Trigonal NbReSe3Te from first principles

This crystal was built from NbWSe3Te (P3m1; itself made from WSe2 by substitution) by replacing W by Re.

How was it computed?
rVV10: plane-wave DFT (VASP), gave the structure
LDA: plane-wave DFT (our DFT code), relaxed for itself

Computing times, on virtual CPUs of a shared Intel Xeon (Granite Rapids) server
Method | k-points | One run
rVV10 (VASP) | 13×13×3 | not given
LDA (our DFT code) | 13×13×3 | 37 s on 1 CPU
r2SCAN+rVV10 (VASP) | 13×13×3 | not given
One run is the wall time to compute the 6-atom cell from scratch, at fixed geometry with those k-points, plus any analysis of its bands, orbitals and charges, which differs between methods.

A machine-learned potential finds that this structure, once disturbed, distorts and gains at least 27 meV per atom. The density of states is a broadened average over interpolated bands, and can be 20% or more from the value at the Fermi level itself. The geometry comes from the rVV10 functional, which tends to make lattice constants too large, by up to about 3%.

Where are the atoms?
Trigonal, P3m1 (No. 156), with a = 3.541 Å, c = 13.009 Å
Se 1a (0, 0, 0.8645), 1b (1/3, 2/3, 0.3904), 1a (0, 0, 0.6236)
Nb 1a (0, 0, 0.2636)
Te 1b (1/3, 2/3, 0.1137)
Re 1b (1/3, 2/3, 0.7441)

What does the calculation predict?
Formation energy (eV/atom): rVV10 gives −0.300, LDA gives −0.397
Volume per atom (Å³): rVV10 gives 23.54, LDA gives 21.00
Density of states at E_F (states/eV per atom): rVV10 gives 0.89, LDA gives 0.86

It has no band gap in rVV10, and the states at the Fermi level are mainly Re d and Nb d.